Relaxed structures: YCo2Si2

The amount of Ge in YCo2Si2 was varied, by putting it in place of one Si atom in cells of 25 and 10 atoms. In each cell the atoms and the lattice relaxed.

Ge substituting for Si in YCo2Si2 (I4/mmm), 10% Ge, relaxed in r2SCAN (VASP):
{"group": "I4", "cell": {"a": 8.634, "c": 9.752}, "sites": [["Co", "4b", 0, 0.5, 0.2496], ["Co", "8c", 0.1004, 0.2007, 0.7508], ["Co", "8c", 0.1012, 0.2024, 0.2471], ["Ge", "2a", 0, 0, 0.3754], ["Si", "2a", 0, 0, 0.6354], ["Si", "8c", 0.1001, 0.6995, 0.8703], ["Si", "8c", 0.1003, 0.6995, 0.1289], ["Y", "2a", 0, 0, 0.999], ["Y", "8c", 0.1004, 0.6989, 0.5007]]}

Ge substituting for Si in YCo2Si2 (I4/mmm), 10% Ge, relaxed in PBEsol (Quantum ESPRESSO):
{"group": "I4", "cell": {"a": 8.577, "c": 9.708}, "sites": [["Co", "4b", 0, 0.5, 0.2496], ["Co", "8c", 0.1004, 0.2009, 0.7509], ["Co", "8c", 0.101, 0.2021, 0.2471], ["Ge", "2a", 0, 0, 0.3765], ["Si", "2a", 0, 0, 0.6347], ["Si", "8c", 0.1002, 0.6994, 0.8712], ["Si", "8c", 0.1003, 0.6995, 0.1279], ["Y", "2a", 0, 0, 0.999], ["Y", "8c", 0.1004, 0.699, 0.5006]]}

Ge substituting for Si in YCo2Si2 (I4/mmm), 25% Ge, relaxed in r2SCAN (VASP):
10
Lattice="3.8709 3.8709 0 3.8736 -3.8736 0 -1.9354 -1.9354 -4.9005" pbc="T T T"
Ge 0 0 -3.674
Si 3.872 -0.001 -3.627
Co 3.862 -1.915 -2.428
Co 1.959 -0.011 -2.428
Co 5.785 0.009 -2.428
Co 3.882 1.912 -2.428
Si 1.935 1.935 -1.322
Si 1.937 -1.937 -1.248
Y 0 0 -0.005
Y 3.872 -0.001 -0.014

Ge substituting for Si in YCo2Si2 (I4/mmm), 25% Ge, relaxed in PBEsol (Quantum ESPRESSO):
10
Lattice="3.8446 3.8446 0 3.8474 -3.8474 0 -1.9223 -1.9223 -4.8788" pbc="T T T"
Ge 0 0 -3.67
Si 3.846 -0.001 -3.618
Co 3.834 -1.904 -2.418
Co 1.943 -0.013 -2.418
Co 5.749 0.01 -2.418
Co 3.858 1.901 -2.418
Si 1.922 1.922 -1.309
Si 1.924 -1.924 -1.231
Y 0 0 -0.003
Y 3.846 -0.001 -0.013

Ge substituting for Si in YCo2Si2 (I4/mmm), 25% Ge, relaxed in LDA (GPAW):
10
Lattice="3.8276 3.8276 0 3.8295 -3.8295 0 -1.9138 -1.9138 -4.8276" pbc="T T T"
Ge 0 0 -3.629
Si 3.829 -0.001 -3.578
Co 3.816 -1.896 -2.393
Co 1.934 -0.014 -2.393
Co 5.724 0.012 -2.393
Co 3.841 1.894 -2.393
Si 1.914 1.914 -1.299
Si 1.915 -1.915 -1.219
Y 0 0 -0.001
Y 3.829 -0.001 -0.014
